Computed properties of Sc3VO6 (R3)

This crystal was derived from V2O3 (R-3c) by replacing 75% of the V by Sc in an ordered pattern.

VASP relaxed the cell in r2SCAN, with PBE PAW potentials (O, Sc_sv, V_sv), a 520 eV cutoff, Gaussian smearing of 0.1 eV. A copy was also relaxed with PBEsol (VASP) and the machine-learned potential PET-OMat-S.

Computing times, on virtual CPUs of a shared Intel Xeon server
Method | k-points | One run
r2SCAN (VASP) | 8×8×8 | not given
r2SCAN (GPAW) | 8×8×8 | 25 min on 8 CPUs
PBEsol (VASP) | 8×8×8 | not given
HSE06 (VASP) | 5×5×5 | not given
PET-OMat-S | n/a | under 1 s on 1 CPU
One run is the wall time to compute the 10-atom cell from scratch, at fixed geometry with those k-points, plus any analysis of its bands, orbitals and charges, which differs between methods.

r2SCAN often misses the gap of magnetic compounds like this one. The spins were started parallel, and another order may lie lower.

The crystal is trigonal (R3). Its primitive cell in POSCAR format:
Sc3VO6
1.0
2.6363 1.5221 4.7054
-2.6363 1.5221 4.7054
0 -3.0442 4.7054
O Sc V
6 3 1
Direct
0.0468 0.4357 0.7673
0.9494 0.5382 0.2542
0.7673 0.0468 0.4357
0.2542 0.9494 0.5382
0.4357 0.7673 0.0468
0.5382 0.2542 0.9494
0.6441 0.6441 0.6441
0.3586 0.3586 0.3586
0.8543 0.8543 0.8543
0.1514 0.1514 0.1514

At 0 K, PET-OMat-S finds no imaginary vibration in a supercell of 80 atoms. Its r2SCAN energy of mixing from V2O3 and Sc2O3 in the R-3c structure is +46 meV/atom.

Formation energy (eV/atom): r2SCAN gives −3.515, PBEsol gives −3.266
Spin moment per atom (μB): r2SCAN gives 0.20, PBEsol gives 0.20
Volume per atom (Å³): r2SCAN gives 11.33, PBEsol gives 11.10, PET-OMat-S gives 11.63
Bulk modulus (GPa): PET-OMat-S gives 176

It has no band gap in r2SCAN, and the states at the Fermi level are mainly V d. PBEsol+DMFT in the program w2dynamics has no result, as its self-consistent loop didn't settle.